Hexagonal Sr5Ga5Pb from first principles

This crystal was built from Sr5Ga5Sn (P-6m2) by replacing Sn by Pb.

Method
The geometry is from r2SCAN (VASP, 450 eV cutoff) under symmetry constraints. Single-point runs followed with WC (GPAW). Values from PBEsol (VASP) and the machine-learned potential PET-MAD-S 1.6 follow a separate relaxation.

Computing times, on virtual CPUs of a shared Intel Xeon server
Method | k-points | One run
r2SCAN (VASP) | 7×7×3 | not given
r2SCAN (GPAW) | 7×7×3 | 2 min on 6 CPUs
PBEsol (VASP) | 7×7×3 | not given
WC (GPAW) | 7×7×3 | 2 min on 2 CPUs
r2SCAN+rVV10 (VASP) | 7×7×3 | not given
MS-PBEl (VASP) | 7×7×3 | not given
PET-MAD-S 1.6 | n/a | under 1 s on 1 CPU
One run is the wall time to compute the 11-atom cell from scratch, at fixed geometry with those k-points, plus any analysis of its bands, orbitals and charges, which differs between methods.

The density of states is a broadened average over interpolated bands, and can be 20% or more from the value at the Fermi level itself. The k-mesh alone can make changes of about 3% in the density of states, so its trend here is hardly resolved.

Structure
{"space_group": "P-6m2 (No. 187)", "abc_angstrom": [5.788, 5.788, 10.539], "angles": [90, 90, 120], "sites": [["Ga", "2i", 0.6667, 0.3333, 0.3122], ["Ga", "3k", 0.0209, 0.5105, 0.5], ["Sr", "1e", 0.6667, 0.3333, 0], ["Sr", "2g", 0, 0, 0.3311], ["Sr", "2h", 0.3333, 0.6667, 0.2019], ["Pb", "1a", 0, 0, 0]]}

Properties
Property | Method and value
Formation energy (eV/atom) | r2SCAN gives −0.564, PBEsol gives −0.502, PET-MAD-S 1.6 gives −0.588
Volume per atom (Å³) | r2SCAN gives 27.79, PBEsol gives 26.97, PET-MAD-S 1.6 gives 27.87
Bulk modulus (GPa) | PET-MAD-S 1.6 gives 37
Density of states within 0.4 eV of E_F (states/eV per atom) | r2SCAN gives 0.34, PBEsol gives 0.38, WC gives 0.39

It has no band gap in r2SCAN, and the states at the Fermi level are mainly Ga p and Sr d.

Stability
At 0 K, PET-MAD-S 1.6 finds no imaginary vibration in a supercell of 44 atoms.